Relaxed structures: TiCrN2

In TiCrN2, a fraction x of the Cr atoms was replaced by V. Every composition used one cell of 12 atoms with 3 of these sites, and the atoms and the lattice relaxed.

TiCrN2 (C2/m), spin-polarized, relaxed in r2SCAN:
{"group": "C2/m", "cell": {"a": 5.184, "b": 2.993, "c": 5.037, "beta": 110.05}, "sites": [["Cr", "2a", 0, 0, 0], ["N", "4i", 0.248, 0.5, 0.2439], ["Ti", "2d", 0, 0.5, 0.5]]}

TiCrN2 (C2/m), spin-polarized, relaxed in PBEsol:
{"group": "C2/m", "cell": {"a": 5.159, "b": 2.978, "c": 4.914, "beta": 110.45}, "sites": [["Cr", "2a", 0, 0, 0], ["N", "4i", 0.2473, 0.5, 0.2419], ["Ti", "2d", 0, 0.5, 0.5]]}

TiCrN2 (C2/m), spin-polarized, relaxed in r2SCAN+rVV10:
{"group": "C2/m", "cell": {"a": 5.174, "b": 2.988, "c": 5.023, "beta": 110.07}, "sites": [["Cr", "2a", 0, 0, 0], ["N", "4i", 0.248, 0.5, 0.2438], ["Ti", "2d", 0, 0.5, 0.5]]}

Ti3VCr2N6 (C2/m), spin-polarized, relaxed in PBEsol (doubtful):
{"group": "C2/m", "cell": {"a": 5.087, "b": 8.834, "c": 5.009, "beta": 109.86}, "sites": [["Cr", "4g", 0, 0.3338, 0], ["N", "4i", 0.2455, 0.5, 0.2438], ["N", "8j", 0.2494, 0.1683, 0.2443], ["Ti", "2d", 0, 0.5, 0.5], ["Ti", "4h", 0, 0.1665, 0.5], ["V", "2a", 0, 0, 0]]}

Ti3VCr2N6 (C2/m), spin-polarized, relaxed in r2SCAN+rVV10:
{"group": "C2/m", "cell": {"a": 5.198, "b": 8.963, "c": 5.041, "beta": 110.15}, "sites": [["Cr", "4g", 0, 0.3328, 0], ["N", "4i", 0.2434, 0.5, 0.2468], ["N", "8j", 0.2485, 0.3314, 0.7534], ["Ti", "2d", 0, 0.5, 0.5], ["Ti", "4h", 0, 0.1661, 0.5], ["V", "2a", 0, 0, 0]]}

Ti3VCr2N6 (C2/m), spin-polarized, relaxed in HSE06:
{"group": "C2/m", "cell": {"a": 5.181, "b": 8.978, "c": 5.053, "beta": 110.0}, "sites": [["Cr", "4g", 0, 0.3332, 0], ["N", "4i", 0.2422, 0.5, 0.2502], ["N", "8j", 0.2456, 0.3293, 0.7491], ["Ti", "2d", 0, 0.5, 0.5], ["Ti", "4h", 0, 0.165, 0.5], ["V", "2a", 0, 0, 0]]}

Ti3VCr2N6 (C2/m), spin-polarized, relaxed in HSE12:
{"group": "C2/m", "cell": {"a": 5.176, "b": 8.96, "c": 5.06, "beta": 109.89}, "sites": [["Cr", "4g", 0, 0.3334, 0], ["N", "4i", 0.2416, 0.5, 0.2509], ["N", "8j", 0.2449, 0.3289, 0.7476], ["Ti", "2d", 0, 0.5, 0.5], ["Ti", "4h", 0, 0.164, 0.5], ["V", "2a", 0, 0, 0]]}

Ti3V2CrN6 (C2/m), spin-polarized, relaxed in PBEsol:
{"group": "C2/m", "cell": {"a": 5.085, "b": 8.805, "c": 5.032, "beta": 109.7}, "sites": [["Cr", "2a", 0, 0, 0], ["N", "4i", 0.2497, 0.5, 0.2416], ["N", "8j", 0.2478, 0.1643, 0.2469], ["Ti", "2d", 0, 0.5, 0.5], ["Ti", "4h", 0, 0.1652, 0.5], ["V", "4g", 0, 0.3292, 0]]}

Ti3V2CrN6 (C2/m), spin-polarized, relaxed in r2SCAN+rVV10:
{"group": "C2/m", "cell": {"a": 5.11, "b": 9.037, "c": 5.058, "beta": 109.64}, "sites": [["Cr", "2a", 0, 0, 0], ["N", "4i", 0.249, 0, 0.7545], ["N", "8j", 0.2484, 0.1634, 0.2476], ["Ti", "2d", 0, 0.5, 0.5], ["Ti", "4h", 0, 0.1655, 0.5], ["V", "4g", 0, 0.3284, 0]]}

Ti3V2CrN6 (C2/m), spin-polarized, relaxed in HSE06:
{"group": "C2/m", "cell": {"a": 5.132, "b": 8.987, "c": 5.077, "beta": 109.5}, "sites": [["Cr", "2a", 0, 0, 0], ["N", "4i", 0.2461, 0, 0.7508], ["N", "8j", 0.2491, 0.1638, 0.2513], ["Ti", "2d", 0, 0.5, 0.5], ["Ti", "4h", 0, 0.1665, 0.5], ["V", "4g", 0, 0.3294, 0]]}

TiVN2 (C2/m), relaxed in r2SCAN:
{"group": "C2/m", "cell": {"a": 5.11, "b": 2.952, "c": 5.085, "beta": 109.58}, "sites": [["N", "4i", 0.2493, 0.5, 0.2478], ["Ti", "2d", 0, 0.5, 0.5], ["V", "2a", 0, 0, 0]]}

TiVN2 (C2/m), relaxed in PBEsol:
{"group": "C2/m", "cell": {"a": 5.074, "b": 2.931, "c": 5.052, "beta": 109.57}, "sites": [["N", "4i", 0.2488, 0.5, 0.2462], ["Ti", "2d", 0, 0.5, 0.5], ["V", "2a", 0, 0, 0]]}

TiVN2 (C2/m), relaxed in r2SCAN+rVV10:
{"group": "C2/m", "cell": {"a": 5.101, "b": 2.946, "c": 5.076, "beta": 109.58}, "sites": [["N", "4i", 0.2493, 0.5, 0.2477], ["Ti", "2d", 0, 0.5, 0.5], ["V", "2a", 0, 0, 0]]}

TiVN2 (C2/m), relaxed in HSE06:
{"group": "C2/m", "cell": {"a": 5.077, "b": 2.932, "c": 5.048, "beta": 109.62}, "sites": [["N", "4i", 0.2499, 0, 0.7498], ["Ti", "2d", 0, 0.5, 0.5], ["V", "2a", 0, 0, 0]]}
